TlCdCrF6 (P312)

This crystal was modelled from TlCdCrCl6 (P312) by replacing Cl by F.

Method
VASP relaxed the cell in PBEsol, with PBE PAW potentials (F, Cr_pv, Cd, Tl_d), a 520 eV cutoff, Gaussian smearing of 0.02 eV. That geometry also served for the hybrid HSE06 (VASP) and rSCAN (GPAW).

Computing times, on virtual CPUs of a shared Intel Xeon server
Method | k-points | One run
PBEsol (VASP) | 6×6×5 | not given
rSCAN (GPAW) | 6×6×5 | 4.3 min on 8 CPUs
rMS-RPBEl (VASP) | 6×6×5 | not given
sX-LDA (VASP) | 3×3×3 | not given
HSE06 (VASP) | 3×3×3 | not given
PBEsol+DMFT (w2dynamics) | 8×8×6 | not given
One run is the wall time to compute the 9-atom cell from scratch, at fixed geometry with those k-points, plus any analysis of its bands, orbitals and charges, which differs between methods. Semilocal runs correct the energies, forces and stresses of HSE06 (VASP) for a coarse k-mesh, and a single run's time leaves them out. DMFT's k-points and times are for primitive cells, which can have fewer atoms, and one run covers its bands and all the iterations of its loop.

Spin-orbit coupling is left out of the gap, though the crystal holds Tl. The anisotropy is the energy with the spins across an axis, as a mean over such directions, less that with them along it. Here that axis is the crystal's main axis of symmetry. It is the spin-orbit part alone, with no dipolar or shape energy, for a perfectly ordered crystal at 0 K, from the magnetic force theorem on a finer k-mesh than the one listed (in the first method, 9×9×8). In tests on six insulators of Cr or Mn, PBEsol missed by up to 0.25 meV per magnetic atom, so a smaller value's sign is uncertain. The HSE06 k-mesh is coarse, which can put its gap about 0.05 eV off. The spins were started parallel, and another order may lie lower.

Properties
Property | PBEsol | HSE06 | rSCAN
Band gap (eV) | 1.92 | 4.92 | 3.04
Formation energy (eV/atom) | −2.283 | n/a | n/a
Spin moment per atom (μB) | 0.33 | 0.33 | 0.33
Volume per atom (Å³) | 17.36 | n/a | n/a
Magnetocrystalline anisotropy (positive for an easy axis), in meV/atom | 0.005 | n/a | n/a

In PBEsol the valence edge is mainly Cr d; the conduction edge is mainly Cr d. Dynamical mean-field theory (PBEsol+DMFT in w2dynamics; U = 5.7 eV and J = 0.7 eV on Cr d; a static U of 12 eV on F p) describes the paramagnet at 600 K. Such results depend on U and J, and a gap is typically 0.6 eV off. The paramagnet is an insulator, whose states are 2% Cr d just below the gap and 86% just above. It has a gap of about 3.2 eV and unscreened d moments of up to 2.9 μB.

Structure
data_TlCdCrF6
_symmetry_space_group_name_H-M 'P312'
_symmetry_Int_Tables_number 149
_cell_length_a 5.629
_cell_length_b 5.629
_cell_length_c 5.693
_cell_angle_alpha 90
_cell_angle_beta 90
_cell_angle_gamma 120
loop_
_atom_site_label
_atom_site_fract_x
_atom_site_fract_y
_atom_site_fract_z
F1 0.3949 0.0432 0.3105
Cr1 0.6667 0.3333 0.5
Cd1 0.3333 0.6667 0.5
Tl1 0 0 0